Relaxed structures: Ti3MoSi3Ge

Biaxial strain was applied to Ti3MoSi3Ge in the (100) plane. Positive strain is tensile. Indices refer to the conventional cell of the ordered crystal (Pmm2). The atoms and the rest of the lattice relaxed, so that the only stress is the imposed one.

Ti3MoSi3Ge (Pmm2), relaxed in r2SCAN (VASP):
{"group": "Pmm2", "cell": {"a": 3.536, "b": 4.461, "c": 7.498}, "sites": [["Ge", "1a", 0, 0, 0.2485], ["Mo", "1b", 0, 0.5, 0.0006], ["Si", "1a", 0, 0, 0.7505], ["Si", "1d", 0.5, 0.5, 0.2513], ["Si", "1d", 0.5, 0.5, 0.7483], ["Ti", "1b", 0, 0.5, 0.5007], ["Ti", "1c", 0.5, 0, 0.5079], ["Ti", "1c", 0.5, 0, 0.9924]]}

Ti3MoSi3Ge (Pmm2), relaxed in r2SCAN+rVV10 (VASP):
{"group": "Pmm2", "cell": {"a": 3.531, "b": 4.442, "c": 7.491}, "sites": [["Ge", "1a", 0, 0, 0.2486], ["Mo", "1b", 0, 0.5, 0.0007], ["Si", "1a", 0, 0, 0.7504], ["Si", "1d", 0.5, 0.5, 0.2514], ["Si", "1d", 0.5, 0.5, 0.7481], ["Ti", "1b", 0, 0.5, 0.5005], ["Ti", "1c", 0.5, 0, 0.5078], ["Ti", "1c", 0.5, 0, 0.9925]]}

Ti3MoSi3Ge (Pmm2), +0.8% biaxial strain in the (100) plane, relaxed in r2SCAN (VASP):
{"group": "Pmm2", "cell": {"a": 3.51, "b": 4.497, "c": 7.558}, "sites": [["Ge", "1a", 0, 0, 0.2484], ["Mo", "1b", 0, 0.5, 0.0009], ["Si", "1a", 0, 0, 0.7503], ["Si", "1d", 0.5, 0.5, 0.2509], ["Si", "1d", 0.5, 0.5, 0.7488], ["Ti", "1b", 0, 0.5, 0.5006], ["Ti", "1c", 0.5, 0, 0.5079], ["Ti", "1c", 0.5, 0, 0.9922]]}

Ti3MoSi3Ge (Pmm2), +0.8% biaxial strain in the (100) plane, relaxed in PBEsol (GPAW):
{"group": "Pmm2", "cell": {"a": 3.477, "b": 4.44, "c": 7.574}, "sites": [["Ge", "1a", 0, 0, 0.2486], ["Mo", "1b", 0, 0.5, 0.0011], ["Si", "1a", 0, 0, 0.7501], ["Si", "1d", 0.5, 0.5, 0.251], ["Si", "1d", 0.5, 0.5, 0.7489], ["Ti", "1b", 0, 0.5, 0.5004], ["Ti", "1c", 0.5, 0, 0.5074], ["Ti", "1c", 0.5, 0, 0.9925]]}

Ti3MoSi3Ge (Pmm2), +1.6% biaxial strain in the (100) plane, relaxed in r2SCAN (VASP):
{"group": "Pmm2", "cell": {"a": 3.484, "b": 4.532, "c": 7.618}, "sites": [["Ge", "1a", 0, 0, 0.2484], ["Mo", "1b", 0, 0.5, 0.001], ["Si", "1a", 0, 0, 0.7502], ["Si", "1d", 0.5, 0.5, 0.2505], ["Si", "1d", 0.5, 0.5, 0.7493], ["Ti", "1b", 0, 0.5, 0.5005], ["Ti", "1c", 0.5, 0, 0.5078], ["Ti", "1c", 0.5, 0, 0.9922]]}

Ti3MoSi3Ge (Pmm2), +1.6% biaxial strain in the (100) plane, relaxed in PBEsol (GPAW):
{"group": "Pmm2", "cell": {"a": 3.448, "b": 4.476, "c": 7.634}, "sites": [["Ge", "1a", 0, 0, 0.2486], ["Mo", "1b", 0, 0.5, 0.0013], ["Si", "1a", 0, 0, 0.7498], ["Si", "1d", 0.5, 0.5, 0.2507], ["Si", "1d", 0.5, 0.5, 0.7494], ["Ti", "1b", 0, 0.5, 0.5004], ["Ti", "1c", 0.5, 0, 0.5074], ["Ti", "1c", 0.5, 0, 0.9924]]}

Ti3MoSi3Ge (Pmm2), +2.4% biaxial strain in the (100) plane, relaxed in r2SCAN (VASP):
{"group": "Pmm2", "cell": {"a": 3.456, "b": 4.568, "c": 7.678}, "sites": [["Ge", "1a", 0, 0, 0.2484], ["Mo", "1b", 0, 0.5, 0.001], ["Si", "1a", 0, 0, 0.7501], ["Si", "1d", 0.5, 0.5, 0.25], ["Si", "1d", 0.5, 0.5, 0.7499], ["Ti", "1b", 0, 0.5, 0.5006], ["Ti", "1c", 0.5, 0, 0.5076], ["Ti", "1c", 0.5, 0, 0.9924]]}

Ti3MoSi3Ge (Pmm2), +2.4% biaxial strain in the (100) plane, relaxed in PBEsol (GPAW):
{"group": "Pmm2", "cell": {"a": 3.411, "b": 4.511, "c": 7.694}, "sites": [["Ge", "1a", 0, 0, 0.2488], ["Mo", "1b", 0, 0.5, 0.0013], ["Si", "1a", 0, 0, 0.7496], ["Si", "1d", 0.5, 0.5, 0.2504], ["Si", "1d", 0.5, 0.5, 0.7499], ["Ti", "1b", 0, 0.5, 0.5004], ["Ti", "1c", 0.5, 0, 0.5071], ["Ti", "1c", 0.5, 0, 0.9925]]}

Ti3MoSi3Ge (Pmm2), +2.4% biaxial strain in the (100) plane, relaxed in r2SCAN+rVV10 (VASP):
{"group": "Pmm2", "cell": {"a": 3.451, "b": 4.549, "c": 7.671}, "sites": [["Ge", "1a", 0, 0, 0.2485], ["Mo", "1b", 0, 0.5, 0.0013], ["Si", "1a", 0, 0, 0.75], ["Si", "1d", 0.5, 0.5, 0.2503], ["Si", "1d", 0.5, 0.5, 0.7497], ["Ti", "1b", 0, 0.5, 0.5003], ["Ti", "1c", 0.5, 0, 0.5075], ["Ti", "1c", 0.5, 0, 0.9923]]}

Ti3MoSi3Ge (Pmm2), +2.4% biaxial strain in the (100) plane, other dimensions held, relaxed in r2SCAN (VASP):
{"group": "Pmm2", "cell": {"a": 3.536, "b": 4.568, "c": 7.678}, "sites": [["Ge", "1a", 0, 0, 0.2479], ["Mo", "1b", 0, 0.5, 0.0011], ["Si", "1a", 0, 0, 0.7506], ["Si", "1d", 0.5, 0.5, 0.25], ["Si", "1d", 0.5, 0.5, 0.7498], ["Ti", "1b", 0, 0.5, 0.5006], ["Ti", "1c", 0.5, 0, 0.5082], ["Ti", "1c", 0.5, 0, 0.9919]]}

Ti3MoSi3Ge (Pmm2), +2.4% biaxial strain in the (100) plane, other dimensions held, relaxed in PBEsol (GPAW):
{"group": "Pmm2", "cell": {"a": 3.506, "b": 4.511, "c": 7.694}, "sites": [["Ge", "1a", 0, 0, 0.2481], ["Mo", "1b", 0, 0.5, 0.0015], ["Si", "1a", 0, 0, 0.7501], ["Si", "1d", 0.5, 0.5, 0.2501], ["Si", "1d", 0.5, 0.5, 0.75], ["Ti", "1b", 0, 0.5, 0.5004], ["Ti", "1c", 0.5, 0, 0.5079], ["Ti", "1c", 0.5, 0, 0.9919]]}
